Relaxed structures: BaAg2SiS3Se

In BaAg2SiS3Se, every Ba atom was replaced by Ca, Sr or Pb. Each began in the structure of BaAg2SiS3Se, and the atoms and the lattice relaxed within its symmetry.

BaAg2SiS3Se (P1), relaxed in r2SCAN (our DFT code):
8
Lattice="-1.1058 6.1836 0.0188 6.3179 -0.0031 -0.02 -2.4346 -3.1413 -4.9174" pbc="T T T"
S -1.528 1.793 -4.26
S -0.229 -1.339 -2.546
S 1.355 2.569 -2.486
Si -0.763 2.794 -2.536
Ba 2.921 -0.345 -2.431
Se 4.667 1.882 -0.653
Ag 1.905 2.478 -0.03
Ag 5.172 6.151 -0.015

BaAg2SiS3Se (P1), relaxed in AM05 (VASP):
8
Lattice="-1.0814 6.1431 0.0434 6.2684 0.013 -0.0424 -2.4059 -3.1449 -4.8678" pbc="T T T"
Ag 3.859 -3.12 -4.909
S -1.506 1.748 -4.222
S -0.22 -1.322 -2.536
Si -0.738 2.764 -2.503
Ba 2.904 -0.345 -2.415
S 1.385 2.553 -2.447
Se 4.628 1.862 -0.647
Ag 1.852 2.441 -0.027

BaAg2SiS3Se (P1), relaxed in optPBE-vdW (VASP):
8
Lattice="-1.1382 6.2247 0.0361 6.3667 -0.0275 -0.0334 -2.431 -3.1623 -4.9803" pbc="T T T"
S -1.541 1.796 -4.303
S -0.215 -1.344 -2.584
Si -0.775 2.81 -2.562
Ba 2.952 -0.365 -2.468
S 1.363 2.579 -2.51
Se 4.69 1.871 -0.661
Ag 1.906 2.473 -0.033
Ag 5.193 6.172 -0.012

BaAg2SiS3Se (P1), relaxed in r2SCAN+SOC (our DFT code):
8
Lattice="-1.1053 6.1834 0.0184 6.3178 -0.0026 -0.0201 -2.4346 -3.1411 -4.9165" pbc="T T T"
S -1.528 1.793 -4.26
S -0.229 -1.338 -2.546
S 1.355 2.569 -2.486
Si -0.763 2.793 -2.536
Ba 2.921 -0.345 -2.43
Se 4.667 1.882 -0.653
Ag 1.902 2.476 -0.031
Ag 5.176 6.155 -0.015

CaAg2SiS3Se (P1), relaxed in PBEsol (our DFT code):
8
Lattice="-1.4151 5.8242 -0.0355 6.0236 -0.3668 -0.0125 -2.1454 -2.7476 -4.8754" pbc="T T T"
S -1.68 1.671 -4.212
Ca 2.768 -0.437 -2.555
S -0.035 -1.095 -2.506
S 1.242 2.488 -2.481
Si -0.883 2.674 -2.508
Se 4.257 1.354 -0.63
Ag 4.546 5.343 -0.095
Ag 1.701 2.231 -0.037

CaAg2SiS3Se (P1), relaxed in optPBE-vdW (VASP):
8
Lattice="-1.6009 5.975 0.1335 6.1583 -0.5387 -0.2405 -1.9366 -2.8433 -5.0966" pbc="T T T"
Ag -0.217 -0.517 -5.105
S -1.677 1.689 -4.244
Ca 2.978 -0.649 -2.906
S 0.163 -1.186 -2.689
S 1.237 2.506 -2.481
Si -0.901 2.701 -2.512
Se 4.311 1.154 -0.868
Ag 4.495 5.327 -0.208

CaAg2SiS3Se (P1), relaxed in r2SCAN+SOC (our DFT code):
8
Lattice="-1.4777 5.8841 -0.0007 6.0983 -0.4175 -0.0833 -2.0931 -2.7698 -4.9835" pbc="T T T"
S -1.691 1.691 -4.239
Ca 2.834 -0.492 -2.71
S 0.028 -1.139 -2.581
S 1.224 2.509 -2.511
Si -0.895 2.692 -2.538
Se 4.306 1.303 -0.741
Ag 4.566 5.366 -0.138
Ag 1.743 2.274 -0.036

SrAg2SiS3Se (P1), relaxed in optPBE-vdW (VASP):
8
Lattice="-1.2686 6.0857 -0.0163 6.2386 -0.1834 0.0157 -2.3419 -2.9832 -4.9678" pbc="T T T"
S -1.612 1.778 -4.316
Si -0.843 2.777 -2.571
S -0.165 -1.242 -2.548
Sr 2.871 -0.395 -2.476
S 1.295 2.556 -2.517
Se 4.511 1.66 -0.624
Ag 1.819 2.372 -0.028
Ag 4.912 5.826 -0.031

SrAg2SiS3Se (P1), relaxed in r2SCAN+SOC (our DFT code):
8
Lattice="-1.2229 6.0435 -0.0362 6.1875 -0.146 0.0333 -2.3544 -2.9662 -4.8944" pbc="T T T"
S -1.589 1.778 -4.276
S -0.188 -1.235 -2.501
S 1.29 2.539 -2.491
Si -0.827 2.76 -2.545
Sr 2.839 -0.372 -2.425
Se 4.487 1.691 -0.611
Ag 1.811 2.366 -0.025
Ag 4.91 5.835 -0.027

SrAg2SiS3Se (P1), relaxed in HSE06 (our DFT code):
8
Lattice="-1.2336 6.068 -0.0302 6.207 -0.1535 0.024 -2.3511 -2.9782 -4.9045" pbc="T T T"
S -1.6 1.791 -4.269
S -0.177 -1.253 -2.509
S 1.283 2.554 -2.491
Si -0.831 2.77 -2.544
Sr 2.846 -0.38 -2.446
Se 4.51 1.68 -0.628
Ag 1.904 2.473 -0.024
Ag 4.843 5.759 -0.032

PbAg2SiS3Se (P1), relaxed in PBEsol (our DFT code):
8
Lattice="-1.0639 6.0264 -0.0873 6.2456 0.028 0.014 -2.446 -2.9979 -4.6601" pbc="T T T"
Ag -0.795 -0.534 -4.555
Ag 2.623 3.111 -4.579
S -1.466 1.904 -4.336
Si -0.65 2.702 -2.533
S 0.025 -1.223 -2.365
S 1.46 2.344 -2.394
Pb 2.743 -0.23 -2.32
Se 4.515 1.826 -0.715

PbAg2SiS3Se (P1), relaxed in AM05 (VASP):
8
Lattice="-1.0678 6.0885 -0.0305 6.3269 0.0379 -0.0593 -2.4273 -3.0682 -4.663" pbc="T T T"
Ag -0.8 -0.557 -4.56
Ag 2.744 3.128 -4.547
S -1.438 1.896 -4.319
Si -0.606 2.7 -2.525
S 0.076 -1.287 -2.417
S 1.507 2.349 -2.391
Pb 2.738 -0.216 -2.332
Se 4.64 1.829 -0.782

PbAg2SiS3Se (P1), relaxed in optPBE-vdW (VASP):
8
Lattice="-1.1087 6.177 -0.0487 6.4123 0.011 -0.0339 -2.4668 -3.0899 -4.7938" pbc="T T T"
Ag -0.706 -0.557 -4.709
Ag 2.712 3.143 -4.716
S -1.476 1.942 -4.414
Si -0.66 2.752 -2.597
S 0.051 -1.31 -2.455
S 1.468 2.389 -2.459
Pb 2.783 -0.226 -2.356
Se 4.664 1.856 -0.796

PbAg2SiS3Se (P1), relaxed in r2SCAN+SOC (our DFT code):
8
Lattice="-1.0832 6.1155 -0.0391 6.3856 0.0327 -0.0388 -2.463 -3.0758 -4.7309" pbc="T T T"
Ag -0.73 -0.548 -4.643
Ag 2.721 3.117 -4.633
S -1.457 1.924 -4.357
Si -0.637 2.714 -2.555
S 0.081 -1.3 -2.436
S 1.472 2.343 -2.429
Pb 2.734 -0.209 -2.319
Se 4.671 1.852 -0.794

PbAg2SiS3Se (P1), relaxed in HSE06 (our DFT code):
8
Lattice="-1.0459 6.1667 -0.0059 6.4665 0.0853 -0.0563 -2.5071 -3.1491 -4.7192" pbc="T T T"
Ag -0.541 -0.424 -4.649
Ag 2.677 2.999 -4.622
S -1.45 1.964 -4.326
Si -0.626 2.727 -2.517
S 0.101 -1.335 -2.423
S 1.476 2.324 -2.396
Pb 2.73 -0.205 -2.301
Se 4.745 1.898 -0.807

PbAg2SiS3Se (P1), relaxed in HISS (our DFT code):
8
Lattice="-0.9767 6.1512 -0.0442 6.4932 0.1635 -0.0047 -2.5922 -3.1554 -4.6763" pbc="T T T"
Ag -0.454 -0.304 -4.64
Ag 2.576 2.92 -4.629
S -1.468 1.999 -4.265
Si -0.62 2.74 -2.481
S 0.1 -1.304 -2.376
S 1.463 2.301 -2.381
Pb 2.685 -0.208 -2.289
Se 4.794 2.023 -0.714

SrAg2SiS3Se (P1), held on the lattice of BaAg2SiS3Se, relaxed in r2SCAN (our DFT code):
8
Lattice="-1.1054 6.1841 0.0172 6.3184 -0.0025 -0.0191 -2.4357 -3.1407 -4.9167" pbc="T T T"
Ag 3.872 -3.141 -4.935
S -1.515 1.798 -4.276
S -0.204 -1.326 -2.532
S 1.374 2.595 -2.474
Si -0.755 2.794 -2.538
Sr 2.893 -0.347 -2.448
Se 4.638 1.839 -0.677
Ag 1.868 2.452 -0.012

SrAg2SiS3Se (P1), held on the lattice of BaAg2SiS3Se, relaxed in PBEsol (our DFT code):
8
Lattice="-1.0873 6.0902 -0.0004 6.2296 0.0001 0.0001 -2.4175 -3.0831 -4.8387" pbc="T T T"
Ag 2.71 3.005 -4.837
S -1.509 1.764 -4.252
S -0.209 -1.264 -2.481
Si -0.745 2.757 -2.509
Sr 2.853 -0.334 -2.393
S 1.388 2.553 -2.446
Se 4.551 1.813 -0.629
Ag 1.816 2.412 -0.007

SrAg2SiS3Se (P1), held on the lattice of BaAg2SiS3Se, relaxed in optPBE-vdW (VASP):
8
Lattice="-1.1376 6.2245 0.0346 6.3668 -0.0268 -0.0326 -2.432 -3.1615 -4.9797" pbc="T T T"
S -1.531 1.799 -4.314
S -0.188 -1.33 -2.57
Si -0.766 2.811 -2.561
Sr 2.924 -0.365 -2.491
S 1.383 2.611 -2.495
Se 4.659 1.823 -0.686
Ag 1.876 2.454 -0.013
Ag 5.217 6.192 -0.002

SrAg2SiS3Se (P1), held on the lattice of BaAg2SiS3Se, relaxed in r2SCAN+SOC (our DFT code):
8
Lattice="-1.1053 6.1831 0.0188 6.3176 -0.0026 -0.0205 -2.4343 -3.1412 -4.9164" pbc="T T T"
S -1.515 1.797 -4.275
S -0.205 -1.325 -2.533
S 1.374 2.595 -2.472
Si -0.755 2.794 -2.537
Sr 2.894 -0.348 -2.45
Se 4.638 1.838 -0.677
Ag 6.309 0 -0.021
Ag 1.868 2.45 -0.012
